Relaxed structures: Si7C3

In Si7C3, every Si atom was replaced by Ge or Sn. Each began in the structure of Si7C3, and the atoms and the lattice relaxed within its symmetry.

Si7C3 (Cm), relaxed in r2SCAN (VASP):
{"group": "Cm", "cell": {"a": 11.311, "b": 3.308, "c": 8.525, "beta": 119.55}, "sites": [["C", "2a", 0.1961, 0, 0.292], ["C", "2a", 0.4012, 0, 0.8828], ["C", "2a", 0.4086, 0, 0.0774], ["Si", "2a", 0.0028, 0, 0.2064], ["Si", "2a", 0.0809, 0.5, 0.9125], ["Si", "2a", 0.0965, 0.5, 0.6595], ["Si", "2a", 0.2286, 0, 0.085], ["Si", "2a", 0.2763, 0.5, 0.4289], ["Si", "2a", 0.32, 0.5, 0.7404], ["Si", "2a", 0.4889, 0.5, 0.465]]}

Si7C3 (Cm), relaxed in PBEsol (VASP):
{"group": "Cm", "cell": {"a": 11.285, "b": 3.288, "c": 8.53, "beta": 119.54}, "sites": [["C", "2a", 0.0917, 0.5, 0.9245], ["C", "2a", 0.0995, 0.5, 0.1157], ["C", "2a", 0.3039, 0.5, 0.7079], ["Si", "2a", 0.0121, 0, 0.5377], ["Si", "2a", 0.1788, 0, 0.2589], ["Si", "2a", 0.2249, 0, 0.5709], ["Si", "2a", 0.2686, 0.5, 0.912], ["Si", "2a", 0.4037, 0, 0.3399], ["Si", "2a", 0.4196, 0, 0.0868], ["Si", "2a", 0.4973, 0.5, 0.7957]]}

Ge7C3 (Cm), relaxed in PBEsol (VASP):
{"group": "Cm", "cell": {"a": 11.754, "b": 3.494, "c": 8.803, "beta": 119.1}, "sites": [["C", "2a", 0.0901, 0.5, 0.9292], ["C", "2a", 0.0995, 0.5, 0.109], ["C", "2a", 0.3022, 0.5, 0.7071], ["Ge", "2a", 0.0119, 0, 0.5386], ["Ge", "2a", 0.1797, 0, 0.2538], ["Ge", "2a", 0.224, 0, 0.5685], ["Ge", "2a", 0.2698, 0.5, 0.9161], ["Ge", "2a", 0.4065, 0, 0.3435], ["Ge", "2a", 0.4195, 0, 0.0848], ["Ge", "2a", 0.4968, 0.5, 0.7993]]}

Sn7C3 (Cm), relaxed in PBEsol (VASP):
{"group": "Cm", "cell": {"a": 16.232, "b": 3.487, "c": 10.938, "beta": 130.22}, "sites": [["C", "2a", 0.2015, 0, 0.3195], ["C", "2a", 0.3869, 0, 0.9007], ["C", "2a", 0.4598, 0, 0.0597], ["Sn", "2a", 0.0343, 0, 0.2171], ["Sn", "2a", 0.0443, 0.5, 0.8644], ["Sn", "2a", 0.1018, 0.5, 0.6625], ["Sn", "2a", 0.2207, 0, 0.1347], ["Sn", "2a", 0.2987, 0.5, 0.4673], ["Sn", "2a", 0.3055, 0.5, 0.7394], ["Sn", "2a", 0.4463, 0.5, 0.3847]]}

Ge7C3 (Cm), held on the lattice of Si7C3, relaxed in r2SCAN (VASP):
{"group": "Cm", "cell": {"a": 11.309, "b": 3.308, "c": 8.526, "beta": 119.54}, "sites": [["C", "2a", 0.0922, 0.5, 0.9298], ["C", "2a", 0.1009, 0.5, 0.1141], ["C", "2a", 0.3015, 0.5, 0.705], ["Ge", "2a", 0.0132, 0, 0.5415], ["Ge", "2a", 0.181, 0, 0.259], ["Ge", "2a", 0.2234, 0, 0.5642], ["Ge", "2a", 0.2664, 0.5, 0.9122], ["Ge", "2a", 0.4061, 0, 0.341], ["Ge", "2a", 0.4186, 0, 0.0848], ["Ge", "2a", 0.4968, 0.5, 0.7985]]}

Ge7C3 (Cm), held on the lattice of Si7C3, relaxed in PBEsol (VASP):
{"group": "Cm", "cell": {"a": 11.284, "b": 3.288, "c": 8.53, "beta": 119.54}, "sites": [["C", "2a", 0.0924, 0.5, 0.931], ["C", "2a", 0.1016, 0.5, 0.1138], ["C", "2a", 0.3012, 0.5, 0.7048], ["Ge", "2a", 0.0142, 0, 0.5442], ["Ge", "2a", 0.1805, 0, 0.2586], ["Ge", "2a", 0.2242, 0, 0.5636], ["Ge", "2a", 0.264, 0.5, 0.9094], ["Ge", "2a", 0.4066, 0, 0.3404], ["Ge", "2a", 0.4189, 0, 0.0837], ["Ge", "2a", 0.4964, 0.5, 0.8005]]}
